Relaxed structures: Ga2Al2SnO8

The amount of P in Ga2Al2SnO8 was varied, by putting it in place of one O atom (next to 2 Al and 1 Sn) in cells of 39, 26 and 13 atoms. In each cell the atoms and the lattice relaxed.

Ga2Al2SnO8 (C2/m), relaxed in PBE (VASP):
{"group": "C2/m", "cell": {"a": 12.008, "b": 3.068, "c": 9.607, "beta": 123.47}, "sites": [["Al", "4i", 0.2415, 0, 0.6311], ["Ga", "4i", 0.0372, 0.5, 0.7061], ["O", "4i", 0.071, 0.5, 0.9211], ["O", "4i", 0.1094, 0, 0.6793], ["O", "4i", 0.1487, 0.5, 0.4619], ["O", "4i", 0.1713, 0, 0.2358], ["Sn", "2a", 0, 0, 0]]}

P substituting for O (next to 2 Al and 1 Sn) in Ga2Al2SnO8 (C2/m), 4.17% P, spin-polarized, relaxed in PBE (VASP):
39
Lattice="6.0091 4.6966 0.1234 -6.0091 4.6966 -0.1234 0.8567 -4.6966 8.2249" pbc="T T T"
Sn -0.016 3.133 0.006
Sn -0.016 6.26 0.006
O -1.353 1.65 0.613
O -1.353 7.743 0.613
O -1.241 4.697 0.703
P 1.061 0 1.765
O 0.9 3.205 1.927
O 0.9 6.188 1.927
Ga -1.849 1.551 2.423
Ga 4.16 3.146 2.546
Ga -1.935 4.697 2.462
O -2.859 3.079 2.73
O 3.133 4.697 2.743
O 3.15 1.617 2.853
Al -4.72 2.879 3.02
Al 1.223 4.697 2.996
Al 1.289 1.817 3.144
O -0.54 1.618 3.816
O -0.571 4.697 3.776
O 5.469 3.078 3.939
O -4.557 1.513 4.323
O 1.452 3.184 4.446
O 1.448 0 4.534
Al -0.392 3.104 5.167
Al -0.302 0 5.262
Al 5.617 1.592 5.291
O -2.189 0 5.487
O -2.22 3.133 5.531
Ga -3.183 1.563 5.676
O 3.789 1.564 5.654
Ga 2.789 0 5.842
Ga 2.826 3.134 5.799
O -0.146 4.697 6.186
O -0.049 -1.57 6.301
O -0.049 1.57 6.301
O 1.971 -3.117 7.438
O 1.971 3.117 7.438
O 2.063 0 7.579
Sn 6.616 0 8.133

P substituting for O (next to 2 Al and 1 Sn) in Ga2Al2SnO8 (C2/m), 6.25% P, spin-polarized, relaxed in PBE (VASP):
26
Lattice="-0.0223 -6.3847 -0.1578 6.0058 -1.5711 0.1564 0.9599 1.8078 8.3578" pbc="T T T"
Sn 5.965 -4.776 0.083
O 4.656 -6.302 0.692
O 4.692 -3.252 0.758
P 1.201 0.027 1.734
O 0.916 -3.266 1.873
Ga 4.092 -6.385 2.503
Ga 4.239 -3.212 2.584
O 3.219 -4.739 2.86
O 3.207 -1.669 2.853
Al 1.312 -1.884 2.979
Al 1.319 -4.646 3.161
O 5.469 -6.439 3.791
O 5.569 -3.174 3.941
O 1.475 -3.1 4.44
O 1.509 0.354 4.658
Al 5.68 -4.411 5.444
Al 5.726 -1.322 5.406
O 3.839 -4.525 5.667
O 3.849 -1.364 5.665
Ga 2.874 -2.938 5.783
Ga 2.898 0.24 5.904
O 5.849 -6.092 6.342
O 5.988 -2.897 6.473
O 1.969 -2.943 7.392
O 2.047 0.183 7.56
Sn 6.721 0.23 8.321

P substituting for O (next to 2 Al and 1 Sn) in Ga2Al2SnO8 (C2/m), 12.5% P, spin-polarized, relaxed in PBE (VASP):
13
Lattice="0 -3.0526 0 -5.8898 1.5263 -0.4363 -1.2593 1.5263 -9.1634" pbc="T T T"
O -2.809 0 -8.659
P -6.323 0 -7.614
Ga -2.546 0 -6.545
O -3.694 1.526 -6.201
Al -5.462 1.526 -5.681
O -1.441 0 -4.739
O -5.354 0 -4.518
Al -1.372 -1.526 -3.444
O -3.192 -1.526 -3.186
Ga -4.164 0 -2.998
O -1.087 0 -2.297
O -5.011 0 -1.378
Sn -0.44 0 -0.338
